TiSeHBr (R3m)

TiSeHBr was modelled from HfSeHBr (R3m) by replacing Hf by Ti.

How was it computed?
Structure relaxed by r2SCAN+D3(BJ) in the program VASP. Also run on that structure: G0W0@HSE06 (VASP). Relaxed separately: rev-vdW-DF2 (VASP).

Computing times, on virtual CPUs of a shared Intel Xeon server
Method | k-points | One run
r2SCAN+D3(BJ) (VASP) | 12×12×12 | not given
rev-vdW-DF2 (VASP) | 12×12×12 | not given
HSE06+D3(BJ) (VASP) | 7×7×7 | not given
G0W0@HSE06 (VASP) | 5×5×5 | not given
evGW0@r2SCAN (VASP) | 5×5×5 | not given
RPA@r2SCAN (VASP) | n/a | not given
PBEsol+DMFT (w2dynamics) | 12×12×12 | 7.6 min on 8 CPUs
One run is the wall time to compute the 4-atom cell from scratch, at fixed geometry with those k-points, plus any analysis of its bands, orbitals and charges, which differs between methods. The RPA's time for a cell covers about twenty starts of its program, on the primitive cell and several k-meshes, which count as one run. DMFT's k-points and times are for primitive cells, which can have fewer atoms, and one run covers its bands and all the iterations of its loop.

The G0W0@HSE06 k-mesh misses a band edge, which was reached by a step of 0.17 eV along the r2SCAN+D3(BJ) bands. The formation energy's elemental references include the Br2 molecule.

Where are the atoms?
The crystal is trigonal (R3m). Its primitive cell in fractional coordinates:
a, b, c = 3.387, 3.387, 6.999 Å; α, β, γ = 104.01°, 104.01°, 60°
H 0.6641 0.6641 0.9924
Se 0.4147 0.4147 0.2442
Br 0.2412 0.2412 0.7235
Ti 0.9986 0.9986 0.9958

What is known of its stability?
At 0 K, rev-vdW-DF2 finds no imaginary vibration at the zone centre. The RPA's numerical error is about 5 meV per atom in a crystal with a clear gap and 15 in one without, or at times three times that, so it doesn't resolve smaller differences. In RPA@r2SCAN (VASP), at the r2SCAN+D3(BJ) geometry, this crystal's formation energy from the elements is −0.994 eV/atom.

What does the calculation predict?
Property | Method and value
Band gap (eV) | r2SCAN+D3(BJ) gives 1.25, G0W0@HSE06 gives 2.17, rev-vdW-DF2 gives 1.04
Formation energy (eV/atom) | r2SCAN+D3(BJ) gives −1.105, rev-vdW-DF2 gives −1.023
Volume per atom (Å³) | r2SCAN+D3(BJ) gives 16.69, rev-vdW-DF2 gives 16.74
Bulk modulus (GPa) | r2SCAN+D3(BJ) gives 46, rev-vdW-DF2 gives 43
Harmonic-mean electron mass (m_e) | r2SCAN+D3(BJ) gives 1.240

In r2SCAN+D3(BJ) the gap is indirect; the valence edge is mainly Se p and Ti d; the conduction edge is mainly Ti d. The self-consistent evGW0@r2SCAN in the program VASP gives a band gap of 2.19 eV. Dynamical mean-field theory (PBEsol+DMFT in w2dynamics; U = 4.6 eV and J = 0.57 eV on Ti d; a static U of 3 eV on Br p and 3 eV on Se p) describes the paramagnet at 600 K. Such results depend on U and J, and a gap is typically 0.6 eV off. The paramagnet is an insulator, whose states are 32% Ti d just below the gap and 84% just above. It has a gap of about 1.0 eV and no large unscreened d moment.